Relaxed structures: Re2VS4Se2

Biaxial strain was applied to a sheet of Re2VS4Se2 in its plane. Positive strain is tensile. Only the atoms relaxed in the strained cells.

A sheet of Re2VS4Se2, relaxed in rev-vdW-DF2 (CP2K):
9
Lattice="8.5674 0.0371 0 -0.5971 3.1054 0 0 0 16.2639" pbc="T T F"
S 1.887 0.363 6.547
S 4.242 2.426 6.494
S 7.338 1.411 6.574
Re 0.107 0.021 8.036
Re 5.418 1.042 8.02
V 2.484 2.088 8.038
S 4.247 2.427 9.538
Se 1.901 0.365 9.744
Se 7.313 1.406 9.701

A sheet of Re2VS4Se2, +1% biaxial strain in its plane, relaxed in PBEsol (VASP):
9
Lattice="8.5645 0.0373 0 -0.5968 3.104 0 0 0 16.2639" pbc="T T F"
S 4.229 2.423 6.521
S 1.898 0.365 6.57
S 7.335 1.41 6.595
Re 0.107 0.021 8.036
Re 5.416 1.041 8.024
V 2.484 2.087 8.042
S 4.239 2.424 9.525
Se 1.903 0.366 9.713
Se 7.315 1.406 9.665

A sheet of Re2VS4Se2, +1% biaxial strain in its plane, relaxed in rev-vdW-DF2 (CP2K):
9
Lattice="8.6519 0.0372 0 -0.6031 3.1367 0 0 0 16.2639" pbc="T T F"
S 4.287 2.45 6.505
S 1.903 0.366 6.561
S 7.41 1.425 6.587
Re 0.103 0.02 8.037
Re 5.471 1.052 8.021
V 2.511 2.109 8.038
S 4.291 2.451 9.527
Se 1.92 0.369 9.729
Se 7.385 1.42 9.686

A sheet of Re2VS4Se2, +2% biaxial strain in its plane, relaxed in PBEsol (VASP):
9
Lattice="8.6493 0.0377 0 -0.6027 3.1347 0 0 0 16.2639" pbc="T T F"
S 4.275 2.447 6.532
S 1.913 0.368 6.585
S 7.408 1.424 6.608
Re 0.102 0.02 8.038
Re 5.47 1.052 8.025
V 2.511 2.108 8.041
S 4.283 2.449 9.513
Se 1.922 0.37 9.697
Se 7.387 1.42 9.652

A sheet of Re2VS4Se2, +2% biaxial strain in its plane, relaxed in rev-vdW-DF2 (CP2K):
9
Lattice="8.7376 0.0375 0 -0.6091 3.1678 0 0 0 16.2639" pbc="T T F"
S 4.333 2.475 6.517
S 1.918 0.369 6.574
S 7.485 1.439 6.598
Re 0.098 0.019 8.038
Re 5.529 1.063 8.021
V 2.535 2.13 8.038
S 4.336 2.476 9.515
Se 1.938 0.373 9.715
Se 7.459 1.434 9.675

A sheet of Re2VS4Se2, +4% biaxial strain in its plane, relaxed in PBEsol (VASP):
9
Lattice="8.8189 0.0384 0 -0.6145 3.1962 0 0 0 16.2639" pbc="T T F"
S 1.939 0.373 6.61
S 7.556 1.453 6.629
S 4.37 2.497 6.555
Re 0.088 0.017 8.041
Re 5.588 1.074 8.026
V 2.559 2.149 8.04
S 4.373 2.498 9.488
Se 7.533 1.448 9.632
Se 1.956 0.376 9.67

A sheet of Re2VS4Se2, +4% biaxial strain in its plane, relaxed in rev-vdW-DF2 (CP2K):
9
Lattice="8.9089 0.0383 0 -0.621 3.2299 0 0 0 16.2639" pbc="T T F"
S 4.428 2.526 6.537
S 1.946 0.374 6.6
S 7.633 1.468 6.617
Re 0.083 0.016 8.04
Re 5.645 1.085 8.023
V 2.589 2.172 8.037
S 4.428 2.526 9.494
Se 1.972 0.379 9.688
Se 7.606 1.462 9.655
